Relaxed structures: SnGe7Si4

The amount of As in SnGe7Si4 was varied, by putting it in place of one Si atom (next to 3 Ge and 1 Si) in cells of 24 and 12 atoms. In each cell the atoms and the lattice relaxed.

SnGe7Si4 (Pm), relaxed in AM05 (VASP):
{"group": "Pm", "cell": {"a": 6.953, "b": 4.02, "c": 9.837, "beta": 90.0}, "sites": [["Ge", "1a", 0.0064, 0, 0.9991], ["Ge", "1a", 0.3143, 0, 0.6554], ["Ge", "1a", 0.3248, 0, 0.4055], ["Ge", "1a", 0.6664, 0, 0.0869], ["Ge", "1a", 0.6691, 0, 0.3375], ["Ge", "1b", 0.8418, 0.5, 0.4177], ["Ge", "1b", 0.8511, 0.5, 0.6687], ["Si", "1a", 0.002, 0, 0.7518], ["Si", "1b", 0.164, 0.5, 0.3241], ["Si", "1b", 0.1677, 0.5, 0.0847], ["Si", "1b", 0.4949, 0.5, 0.0153], ["Sn", "1b", 0.4976, 0.5, 0.7533]]}

SnGe7Si4 (Pm), relaxed in SOGGA11 (VASP):
{"group": "Pm", "cell": {"a": 6.919, "b": 4.0, "c": 9.795, "beta": 90.03}, "sites": [["Ge", "1a", 0.0083, 0, 0.9988], ["Ge", "1a", 0.3108, 0, 0.6528], ["Ge", "1a", 0.324, 0, 0.403], ["Ge", "1a", 0.6683, 0, 0.0871], ["Ge", "1a", 0.6697, 0, 0.3385], ["Ge", "1b", 0.8428, 0.5, 0.4183], ["Ge", "1b", 0.8522, 0.5, 0.669], ["Si", "1a", 0.0012, 0, 0.7524], ["Si", "1b", 0.163, 0.5, 0.3231], ["Si", "1b", 0.1677, 0.5, 0.0846], ["Si", "1b", 0.4953, 0.5, 0.0178], ["Sn", "1b", 0.4967, 0.5, 0.7545]]}

As substituting for Si (next to 3 Ge and 1 Si) in SnGe7Si4 (Pm), 12.5% As, relaxed in r2SCAN (VASP):
24
Lattice="-7.0015 4.0173 -0.0024 7.0015 4.0173 0.0024 -0.0032 4.0173 -9.7953" pbc="T T T"
Si 0.017 4.013 -7.36
Sn -3.52 6.026 -7.377
Sn 3.496 6.026 -7.377
Si 0.017 8.039 -7.36
Ge -1.042 6.026 -6.566
Ge -1.042 10.043 -6.55
Ge 2.193 4.023 -6.436
Ge 2.193 8.028 -6.436
Ge -1.193 6.026 -4.11
Ge 5.897 6.026 -4.091
Ge 2.316 3.942 -3.991
Ge 2.316 8.11 -3.991
Ge -2.312 3.999 -3.289
Ge -2.312 8.053 -3.289
Si 1.122 2.009 -3.16
As 1.139 6.026 -3.178
Si 1.184 2.009 -0.815
Ge -2.342 4.023 -0.838
Ge 4.659 4.012 -0.836
Si 1.187 6.026 -0.778
Si -3.546 6.026 -0.159
Si 3.467 6.026 -0.17
Ge -6.961 4.024 -0.002
Ge 0.04 4.011 0

As substituting for Si (next to 3 Ge and 1 Si) in SnGe7Si4 (Pm), 12.5% As, relaxed in PBEsol (GPAW):
24
Lattice="-7.0096 4.0222 -0.0028 7.0096 4.0222 0.0028 -0.0038 4.0222 -9.7981" pbc="T T T"
Si 0.016 4.017 -7.369
Sn -3.529 6.033 -7.376
Sn 3.5 6.033 -7.381
Si 0.016 8.049 -7.369
Ge -1.05 6.033 -6.577
Ge -1.046 10.055 -6.557
Ge 2.199 4.032 -6.436
Ge 2.199 8.035 -6.436
Ge -1.194 6.033 -4.114
Ge 5.905 6.033 -4.095
Ge 2.321 3.951 -3.986
Ge 2.321 8.116 -3.986
Ge -2.312 4.001 -3.286
Ge -2.312 8.065 -3.286
Si 1.122 2.011 -3.158
As 1.14 6.033 -3.182
Si 1.185 2.011 -0.813
Ge -2.344 4.028 -0.831
Ge 4.665 4.017 -0.829
Si 1.189 6.033 -0.778
Si -3.553 6.033 -0.157
Si 3.468 6.033 -0.164
Ge -6.971 4.029 -0.009
Ge 0.039 4.016 -0.006

As substituting for Si (next to 3 Ge and 1 Si) in SnGe7Si4 (Pm), 12.5% As, relaxed in SOGGA11 (VASP):
24
Lattice="-6.9774 4.0159 0.0004 6.9774 4.0159 -0.0004 0.0007 4.0159 -9.7327" pbc="T T T"
Si 0.008 4.006 -7.322
Sn -3.555 6.024 -7.337
Sn 3.474 6.024 -7.339
Si 0.008 8.041 -7.322
Ge -1.054 6.024 -6.582
Ge -1.034 10.04 -6.517
Ge 2.159 4.035 -6.357
Ge 2.159 8.013 -6.357
Ge -1.206 6.024 -4.127
Ge 5.9 6.024 -4.068
Ge 2.313 3.942 -3.924
Ge 2.313 8.106 -3.924
Ge -2.283 3.99 -3.264
Ge -2.283 8.058 -3.264
As 1.115 6.024 -3.182
Si 1.123 2.008 -3.114
Si 1.183 2.008 -0.791
Ge -2.308 4.021 -0.811
Ge 4.669 4.01 -0.812
Si 1.188 6.024 -0.793
Si -3.523 6.024 -0.182
Si 3.462 6.024 -0.2
Ge -6.911 4.015 -0.003
Ge 0.067 4.016 -0.003

As substituting for Si (next to 3 Ge and 1 Si) in SnGe7Si4 (Pm), 25% As, relaxed in r2SCAN (VASP):
12
Lattice="0 4.0767 0 -6.9942 0 -0.0287 0.0406 0 9.7739" pbc="T T T"
Si -6.968 0 2.395
Sn -3.499 2.038 2.405
Ge -1.014 2.038 3.205
Ge -4.788 0 3.322
Ge -1.168 2.038 5.66
Ge -4.648 0 5.772
Ge -2.278 0 6.491
As -5.827 2.038 6.594
Ge -2.308 0 8.941
Si -5.766 2.038 8.998
Si -3.484 2.038 9.589
Ge -6.908 0 9.733

As substituting for Si (next to 3 Ge and 1 Si) in SnGe7Si4 (Pm), 25% As, relaxed in PBEsol (GPAW):
12
Lattice="0 4.0885 0 -6.9843 0 -0.0329 0.0463 0 9.7732" pbc="T T T"
Si -6.962 0 2.382
Sn -3.5 2.044 2.404
Ge -1.015 2.044 3.193
Ge -4.778 0 3.32
Ge -1.164 2.044 5.653
Ge -4.636 0 5.775
Ge -2.262 0 6.496
As -5.819 2.044 6.588
Ge -2.295 0 8.951
Si -5.753 2.044 8.997
Si -3.47 2.044 9.589
Ge -6.888 0 9.722

As substituting for Si (next to 3 Ge and 1 Si) in SnGe7Si4 (Pm), 25% As, relaxed in AM05 (VASP):
12
Lattice="0 4.0959 0 -7.0077 0 -0.0302 0.0426 0 9.8114" pbc="T T T"
Si -6.983 0 2.392
Sn -3.512 2.048 2.412
Ge -1.016 2.048 3.204
Ge -4.798 0 3.334
Ge -1.167 2.048 5.676
Ge -4.657 0 5.799
Ge -2.274 0 6.523
As -5.841 2.048 6.623
Ge -2.31 0 8.987
Si -5.773 2.048 9.032
Si -3.49 2.048 9.626
Ge -6.913 0 9.764

As substituting for Si (next to 3 Ge and 1 Si) in SnGe7Si4 (Pm), 25% As, relaxed in SOGGA11 (VASP):
12
Lattice="0 4.0994 0 -6.9006 0 -0.0421 0.0591 0 9.6978" pbc="T T T"
Si -6.883 0 2.353
Sn -3.458 2.05 2.382
Ge -0.965 2.05 3.139
Ge -4.732 0 3.303
Ge -1.155 2.05 5.581
Ge -4.594 0 5.742
Ge -2.219 0 6.442
As -5.76 2.05 6.541
Ge -2.244 0 8.889
Si -5.68 2.05 8.934
Si -3.399 2.05 9.488
Ge -6.772 0 9.646
